Relaxed structures: WB4

Films of WB4 with (10-10) faces were cut to different thicknesses. Each has the bulk's composition, and bare surfaces. The in-plane lattice was held at the bulk's, and all atoms relaxed.

The (10-10) surface of WB4 (P63/mmc), 5.1 Å film, relaxed in r2SCAN:
20
Lattice="2.9505 0 0 0 10.9535 0 0 0 16.3888" pbc="T T F"
B 1.475 5.898 6.515
B 1.475 10.533 6.515
B 1.475 1.291 6.607
B 1.475 4.186 6.607
W 1.475 8.215 6.605
B 0 0.547 6.816
B 0 4.93 6.816
B 0 6.663 6.934
B 0 9.767 6.934
W 0 2.738 7.44
W 0 8.215 8.949
B 0 1.186 9.455
B 0 4.291 9.455
B 0 6.024 9.573
B 0 10.406 9.573
W 1.475 2.738 9.784
B 1.475 6.767 9.782
B 1.475 9.663 9.782
B 1.475 0.421 9.874
B 1.475 5.056 9.874

The (10-10) surface of WB4 (P63/mmc), 5.1 Å film, relaxed in PBEsol:
20
Lattice="2.9346 0 0 0 10.9575 0 0 0 16.3888" pbc="T T F"
B 1.467 1.207 6.56
B 1.467 4.272 6.56
B 1.467 5.966 6.629
B 1.467 10.47 6.629
W 1.467 8.218 6.707
B 0 0.509 7.079
B 0 4.97 7.079
W 0 2.739 7.303
B 0 6.688 7.279
B 0 9.749 7.279
B 0 1.209 9.11
B 0 4.27 9.11
W 0 8.218 9.086
B 0 5.987 9.31
B 0 10.449 9.31
W 1.467 2.739 9.682
B 1.467 0.487 9.76
B 1.467 4.992 9.76
B 1.467 6.685 9.829
B 1.467 9.751 9.829

The (10-10) surface of WB4 (P63/mmc), 7.6 Å film, relaxed in r2SCAN:
30
Lattice="2.9505 0 0 0 10.9535 0 0 0 18.9304" pbc="T T F"
B 1.475 1.16 6.569
B 1.475 4.316 6.569
B 1.475 5.968 6.569
W 1.475 8.215 6.617
B 1.475 10.463 6.569
B 0 0.478 7.298
W 0 2.738 7.29
B 0 4.999 7.298
B 0 6.707 7.307
B 0 9.723 7.307
B 0 1.217 9.009
B 0 4.26 9.009
B 0 5.959 9.071
W 0 8.215 9.057
B 0 10.471 9.071
B 1.475 0.482 9.86
W 1.475 2.738 9.874
B 1.475 4.994 9.86
B 1.475 6.694 9.921
B 1.475 9.737 9.921
B 1.475 1.231 11.624
B 1.475 4.246 11.624
B 1.475 5.955 11.633
W 1.475 8.215 11.641
B 1.475 10.476 11.633
W 0 2.738 12.314
B 0 0.491 12.361
B 0 4.986 12.361
B 0 6.637 12.362
B 0 9.793 12.362

The (10-10) surface of WB4 (P63/mmc), 7.6 Å film, relaxed in PBEsol:
30
Lattice="2.9346 0 0 0 10.9575 0 0 0 18.9304" pbc="T T F"
B 1.467 1.165 6.582
B 1.467 4.314 6.582
B 1.467 5.973 6.593
W 1.467 8.218 6.628
B 1.467 10.463 6.593
B 0 0.478 7.305
W 0 2.739 7.297
B 0 5 7.305
B 0 6.712 7.328
B 0 9.724 7.328
B 0 1.22 9.007
B 0 4.258 9.007
B 0 5.961 9.076
W 0 8.218 9.064
B 0 10.475 9.076
B 1.467 0.483 9.855
W 1.467 2.739 9.866
B 1.467 4.996 9.855
B 1.467 6.699 9.924
B 1.467 9.737 9.924
B 1.467 1.234 11.603
B 1.467 4.245 11.603
B 1.467 5.957 11.625
W 1.467 8.218 11.634
B 1.467 10.479 11.625
B 0 0.494 12.338
W 0 2.739 12.302
B 0 4.985 12.338
B 0 6.643 12.348
B 0 9.793 12.348

The (10-10) surface of WB4 (P63/mmc), 10.2 Å film, relaxed in r2SCAN:
40
Lattice="2.9505 0 0 0 10.9535 0 0 0 21.472" pbc="T T F"
B 1.475 1.155 6.563
B 1.475 4.322 6.563
B 1.475 5.969 6.558
W 1.475 8.215 6.598
B 1.475 10.461 6.558
B 0 0.477 7.31
W 0 2.738 7.279
B 0 5 7.31
B 0 6.709 7.3
B 0 9.721 7.3
B 0 1.219 9.003
B 0 4.257 9.003
W 0 8.215 9.033
B 0 5.966 9.063
B 0 10.464 9.063
W 1.475 2.738 9.84
B 1.475 0.499 9.867
B 1.475 4.978 9.867
B 1.475 6.693 9.91
B 1.475 9.737 9.91
B 1.475 1.216 11.562
B 1.475 4.261 11.562
B 1.475 5.976 11.605
W 1.475 8.215 11.632
B 1.475 10.455 11.605
B 0 0.489 12.409
W 0 2.738 12.439
B 0 4.987 12.409
B 0 6.696 12.469
B 0 9.734 12.469
B 0 1.232 14.172
B 0 4.245 14.172
B 0 5.953 14.162
W 0 8.215 14.193
B 0 10.477 14.162
B 1.475 0.492 14.914
W 1.475 2.738 14.874
B 1.475 4.984 14.914
B 1.475 6.631 14.909
B 1.475 9.799 14.909

The (10-10) surface of WB4 (P63/mmc), 10.2 Å film, relaxed in PBEsol:
40
Lattice="2.9346 0 0 0 10.9575 0 0 0 21.472" pbc="T T F"
B 1.467 1.159 6.586
B 1.467 4.32 6.586
B 1.467 5.975 6.589
W 1.467 8.218 6.616
B 1.467 10.462 6.589
B 0 0.477 7.326
W 0 2.739 7.294
B 0 5.002 7.326
B 0 6.715 7.327
B 0 9.722 7.327
B 0 1.222 9.009
B 0 4.256 9.009
W 0 8.218 9.049
B 0 5.967 9.073
B 0 10.469 9.073
W 1.467 2.739 9.844
B 1.467 0.498 9.868
B 1.467 4.981 9.868
B 1.467 6.698 9.918
B 1.467 9.738 9.918
B 1.467 1.22 11.554
B 1.467 4.259 11.554
B 1.467 5.977 11.604
W 1.467 8.218 11.628
B 1.467 10.46 11.604
B 0 0.489 12.399
W 0 2.739 12.423
B 0 4.99 12.399
B 0 6.701 12.463
B 0 9.735 12.463
B 0 1.236 14.145
B 0 4.243 14.145
B 0 5.955 14.146
B 0 10.481 14.146
W 0 8.218 14.178
B 1.467 0.496 14.883
W 1.467 2.739 14.856
B 1.467 4.983 14.883
B 1.467 6.638 14.886
B 1.467 9.798 14.886
